Computed properties of Ta4MoFe3 (I4/mmm)

This crystal was modelled from Ta4CrFe3 (P4/mmm) by rearranging the Cr and Fe atoms into a pattern of space group I4/mmm, then replacing Cr by Mo.

VASP relaxed the cell in PBEsol, with PBE PAW potentials (Fe, Mo_sv, Ta_pv), a 500 eV cutoff, Gaussian smearing of 0.1 eV. That geometry also served for r2SCAN (VASP) and GAM (VASP). A copy was also relaxed with the machine-learned potential MACE-MPA-0.

Computing times, on virtual CPUs of a shared AMD EPYC server
Method | k-points | One run
PBEsol (VASP) | 7×7×7 | 6 min on 16 CPUs
GAM (VASP) | 7×7×7 | 10 min on 8 CPUs
r2SCAN (VASP) | 7×7×7 | 8.2 min on 16 CPUs
MACE-MPA-0 | n/a | under 1 s on 1 CPU
One run is the wall time to compute the 16-atom cell from scratch, at fixed geometry with those k-points, plus any analysis of its bands, orbitals and charges, which differs between methods.

GAM is a nonseparable gradient functional of the Minnesota family, made for molecules, including those with transition metals. The density of states is a broadened average over interpolated bands, and can be 20% or more from the value at the Fermi level itself. Bulk Ta4MoFe3 was computed with parallel spins. At its relaxed geometry under PBEsol, one antiparallel start ends about 45 meV per magnetic atom higher, and no other order was tried.

data_Ta4MoFe3
_symmetry_space_group_name_H-M 'I4/mmm'
_symmetry_Int_Tables_number 139
_cell_length_a 4.344
_cell_length_b 4.344
_cell_length_c 24.558
_cell_angle_alpha 90
_cell_angle_beta 90
_cell_angle_gamma 90
loop_
_atom_site_label
_atom_site_fract_x
_atom_site_fract_y
_atom_site_fract_z
Mo1 0 0 0.4354
Fe1 0 0 0.0645
Fe2 0 0 0.3104
Fe3 0 0 0.1892
Ta1 0 0.5 0
Ta2 0 0.5 0.1278
Ta3 0 0.5 0.25

Formation energy (eV/atom): PBEsol gives −0.168, MACE-MPA-0 gives −0.156
Spin moment per atom (μB): PBEsol gives 0.22, r2SCAN gives 0.29, GAM gives 0.41
Volume per atom (Å³): PBEsol gives 14.48, MACE-MPA-0 gives 15.08
Bulk modulus (GPa): MACE-MPA-0 gives 223
Density of states within 0.4 eV of E_F (states/eV per atom): PBEsol gives 0.77, r2SCAN gives 0.66, GAM gives 0.82

It has no band gap in PBEsol, and the states at the Fermi level are mainly Fe d and Ta d.

At 0 K, MACE-MPA-0 finds no imaginary vibration in a supercell of 64 atoms.